Relaxed structures: TaWMo2Se8

One point defect at a time was put into TaWMo2Se8: Se vacancy (site 6 of 8); Se vacancy (site 8 of 8); Li interstitial. The perfect cell has 36 atoms. Its lattice was held, and the atoms relaxed.

A neutral Se vacancy (site 6 of 8) in TaWMo2Se8 (P3m1), 36-atom cell, relaxed in PBE+D3(BJ) (VASP):
{"group": "P31m", "cell": {"a": 5.746, "c": 25.399}, "sites": [["Mo", "1a", 0, 0, 0.6248], ["Mo", "2b", "1/3", "2/3", 0.6246], ["Mo", "3c", 0, 0.3367, 0.3752], ["Se", "1a", 0, 0, 0.4379], ["Se", "1a", 0, 0, 0.809], ["Se", "1a", 0, 0, 0.9407], ["Se", "2b", "1/3", "2/3", 0.3095], ["Se", "2b", "1/3", "2/3", 0.441], ["Se", "2b", "1/3", "2/3", 0.809], ["Se", "2b", "1/3", "2/3", 0.9407], ["Se", "3c", 0, 0.3328, 0.5593], ["Se", "3c", 0, 0.3332, 0.0578], ["Se", "3c", 0, 0.3334, 0.1932], ["Se", "3c", 0, 0.3335, 0.6901], ["Ta", "1a", 0, 0, 0.1256], ["Ta", "2b", "1/3", "2/3", 0.1253], ["W", "3c", 0, 0.3333, 0.8748]]}

A neutral Se vacancy (site 8 of 8) in TaWMo2Se8 (P3m1), 36-atom cell, relaxed in PBE+D3(BJ) (VASP):
{"group": "P31m", "cell": {"a": 5.746, "c": 25.399}, "sites": [["Mo", "1a", 0, 0, 0.6243], ["Mo", "2b", "1/3", "2/3", 0.6242], ["Mo", "3c", 0, 0.335, 0.376], ["Se", "1a", 0, 0, 0.3129], ["Se", "1a", 0, 0, 0.8083], ["Se", "1a", 0, 0, 0.94], ["Se", "2b", "1/3", "2/3", 0.3103], ["Se", "2b", "1/3", "2/3", 0.4415], ["Se", "2b", "1/3", "2/3", 0.8083], ["Se", "2b", "1/3", "2/3", 0.94], ["Se", "3c", 0, 0.3328, 0.1931], ["Se", "3c", 0, 0.333, 0.5588], ["Se", "3c", 0, 0.3334, 0.6897], ["Se", "3c", 0, 0.3336, 0.0577], ["Ta", "1a", 0, 0, 0.1252], ["Ta", "2b", "1/3", "2/3", 0.1256], ["W", "3c", 0, 0.3333, 0.8742]]}

A neutral Li interstitial in TaWMo2Se8 (P3m1), 36-atom cell, relaxed in PBE+D3(BJ) (VASP):
{"group": "P31m", "cell": {"a": 5.746, "c": 25.399}, "sites": [["Li", "1a", 0, 0, 0.5024], ["Mo", "3c", 0, 0.333, 0.6333], ["Mo", "3c", 0, 0.6672, 0.373], ["Se", "3c", 0, 0.3333, 0.9456], ["Se", "3c", 0, 0.3333, 0.814], ["Se", "3c", 0, 0.3335, 0.3071], ["Se", "3c", 0, 0.3373, 0.4384], ["Se", "3c", 0, 0.6634, 0.5678], ["Se", "3c", 0, 0.6667, 0.0601], ["Se", "3c", 0, 0.6667, 0.1951], ["Se", "3c", 0, 0.6667, 0.6989], ["Ta", "3c", 0, 0.3333, 0.1275], ["W", "3c", 0, 0.6667, 0.8797]]}
